Computed properties of CrIr2 (P-62m)

The starting structure is a calculated one from the Alexandria database (agm003267355).

PBEsol: plane-wave DFT (our DFT code), gave the structure
HSE06: hybrid DFT (our DFT code), at the PBEsol geometry
PET-OMat-S: machine-learned potential, relaxed for itself

Computing times, on virtual CPUs of a shared AMD EPYC server
Method | k-points | One run
PBEsol (our DFT code) | 5×5×12 | 40 s on 1 CPU
r2SCAN (VASP) | 5×5×12 | not given
TM (VASP) | 5×5×12 | not given
HSE06 (our DFT code) | 5×5×11 | 1.7 min on 6 CPUs
PET-OMat-S | n/a | under 1 s on 1 CPU
PBEsol+DMFT (w2dynamics) | 12×6×6 | not given
One run is the wall time to compute the 9-atom cell from scratch, at fixed geometry with those k-points, plus any analysis of its bands, orbitals and charges, which differs between methods. DMFT's k-points and times are for primitive cells, which can have fewer atoms, and one run covers its bands and all the iterations of its loop.

The properties listed below are for a state with no moment on Cr. HSE06 tends to make a metal's bands too wide and its moments too large, so a GGA is often nearer to measurement. The density of states is a broadened average over interpolated bands, and can be 20% or more from the value at the Fermi level itself.

Formation energy (eV/atom): PBEsol gives −0.157, PET-OMat-S gives −0.173
Volume per atom (Å³): PBEsol gives 13.16, PET-OMat-S gives 13.59
Bulk modulus (GPa): PBEsol gives 352, PET-OMat-S gives 321
Density of states at E_F (states/eV per atom): PBEsol gives 0.94, HSE06 gives 0.73
Shear modulus (GPa): PBEsol gives 183, PET-OMat-S gives 152
Debye temperature from elasticity (K): PBEsol gives 444, PET-OMat-S gives 408
Highest phonon at Γ (cm⁻¹): PBEsol gives 335, PET-OMat-S gives 323

It has no band gap in PBEsol, and the states at the Fermi level are mainly Cr d and Ir d. It has none in HSE06 either. Dynamical mean-field theory (PBEsol+DMFT in w2dynamics; U = 4.5 eV and J = 0.7 eV on Cr d) describes the paramagnet at 600 K. Such results depend on U and J. The paramagnet is a Fermi liquid. It has a mass enhancement of 1.2 and no large unscreened d moment.

At 0 K, PBEsol finds no imaginary vibration at the zone centre.

Hexagonal, P-62m (No. 189), with a = 7.137 Å, c = 2.685 Å
Cr 1a (0, 0, 0), 2d (1/3, 2/3, 1/2)
Ir 3f (0, 0.3624, 0), 3g (0, 0.7015, 1/2)